Relaxed structures: Y2Si2O7

In Y2Si2O7, one Y atom in 6 was replaced by Na or Ag. All runs used one cell of 33 atoms, in which the atoms and the lattice relaxed.

Na substituting for Y in Y2Si2O7 (C2/m), 1 in 6, spin-polarized, relaxed in r2SCAN:
{"group": "C2", "cell": {"a": 12.865, "b": 9.142, "c": 7.483, "beta": 94.5}, "sites": [["Na", "2b", 0, 0.3652, 0.5], ["O", "2a", 0, 0.1696, 0], ["O", "4c", 0.0037, 0.8161, 0.2731], ["O", "4c", 0.0082, 0.5232, 0.2432], ["O", "4c", 0.0582, 0.1605, 0.6867], ["O", "4c", 0.1156, 0.6759, 0.9883], ["O", "4c", 0.1597, 0.0214, 0.397], ["O", "4c", 0.1604, 0.6482, 0.6589], ["O", "4c", 0.1732, 0.3145, 0.9394], ["O", "4c", 0.1737, 0.0215, 0.9508], ["O", "4c", 0.1756, 0.3141, 0.3834], ["O", "4c", 0.2269, 0.6652, 0.3422], ["Si", "4c", 0.0626, 0.6681, 0.7833], ["Si", "4c", 0.1069, 0.1669, 0.8929], ["Si", "4c", 0.2327, 0.1648, 0.4456], ["Y", "2b", 0, 0.9797, 0.5], ["Y", "4c", 0.1659, 0.4729, 0.1676], ["Y", "4c", 0.1689, 0.8596, 0.1735]]}

Na substituting for Y in Y2Si2O7 (C2/m), 1 in 6, spin-polarized, relaxed in PBEsol:
{"group": "C2", "cell": {"a": 12.848, "b": 9.124, "c": 7.47, "beta": 94.35}, "sites": [["Na", "2b", 0, 0.3654, 0.5], ["O", "2a", 0, 0.1695, 0], ["O", "4c", 0.0051, 0.8172, 0.2733], ["O", "4c", 0.0095, 0.5221, 0.2433], ["O", "4c", 0.0596, 0.1589, 0.6835], ["O", "4c", 0.1154, 0.6766, 0.9893], ["O", "4c", 0.1591, 0.6478, 0.6569], ["O", "4c", 0.1594, 0.0208, 0.3959], ["O", "4c", 0.1736, 0.3157, 0.9385], ["O", "4c", 0.1747, 0.0208, 0.9518], ["O", "4c", 0.1763, 0.3155, 0.3823], ["O", "4c", 0.2274, 0.665, 0.3397], ["Si", "4c", 0.0613, 0.6681, 0.7838], ["Si", "4c", 0.1071, 0.1665, 0.8912], ["Si", "4c", 0.2327, 0.1648, 0.4463], ["Y", "2b", 0, 0.9802, 0.5], ["Y", "4c", 0.1658, 0.4731, 0.1658], ["Y", "4c", 0.1687, 0.8596, 0.1729]]}

Ag substituting for Y in Y2Si2O7 (C2/m), 1 in 6, spin-polarized, relaxed in r2SCAN:
{"group": "C2", "cell": {"a": 12.742, "b": 8.931, "c": 7.495, "beta": 95.13}, "sites": [["Ag", "2b", 0, 0.3496, 0.5], ["O", "2a", 0, 0.1752, 0], ["O", "4c", 0.002, 0.5116, 0.7273], ["O", "4c", 0.0047, 0.812, 0.2691], ["O", "4c", 0.0552, 0.1646, 0.6746], ["O", "4c", 0.1109, 0.6631, 0.9908], ["O", "4c", 0.1593, 0.3191, 0.4064], ["O", "4c", 0.1616, 0.0171, 0.3982], ["O", "4c", 0.1695, 0.0181, 0.9315], ["O", "4c", 0.1729, 0.3175, 0.9369], ["O", "4c", 0.1729, 0.6798, 0.6707], ["O", "4c", 0.2214, 0.6656, 0.34], ["Si", "4c", 0.0682, 0.6645, 0.7798], ["Si", "4c", 0.1022, 0.1703, 0.8837], ["Si", "4c", 0.2288, 0.1674, 0.454], ["Y", "2b", 0, 0.9706, 0.5], ["Y", "4c", 0.1627, 0.4713, 0.1713], ["Y", "4c", 0.1658, 0.8603, 0.1639]]}

Ag substituting for Y in Y2Si2O7 (C2/m), 1 in 6, spin-polarized, relaxed in PBEsol:
{"group": "C2", "cell": {"a": 12.73, "b": 8.91, "c": 7.474, "beta": 94.78}, "sites": [["Ag", "2b", 0, 0.3498, 0.5], ["O", "2a", 0, 0.1746, 0], ["O", "4c", 0.0015, 0.5105, 0.7281], ["O", "4c", 0.0053, 0.8133, 0.2692], ["O", "4c", 0.0566, 0.1638, 0.6725], ["O", "4c", 0.1104, 0.6633, 0.9931], ["O", "4c", 0.1589, 0.3207, 0.4066], ["O", "4c", 0.161, 0.0159, 0.3979], ["O", "4c", 0.1706, 0.0167, 0.9318], ["O", "4c", 0.1732, 0.6805, 0.6709], ["O", "4c", 0.1736, 0.3185, 0.9374], ["O", "4c", 0.2218, 0.6655, 0.3378], ["Si", "4c", 0.0677, 0.6647, 0.7806], ["Si", "4c", 0.1032, 0.1699, 0.8831], ["Si", "4c", 0.2278, 0.1675, 0.4551], ["Y", "2b", 0, 0.9707, 0.5], ["Y", "4c", 0.1627, 0.4713, 0.1712], ["Y", "4c", 0.1658, 0.8603, 0.1641]]}
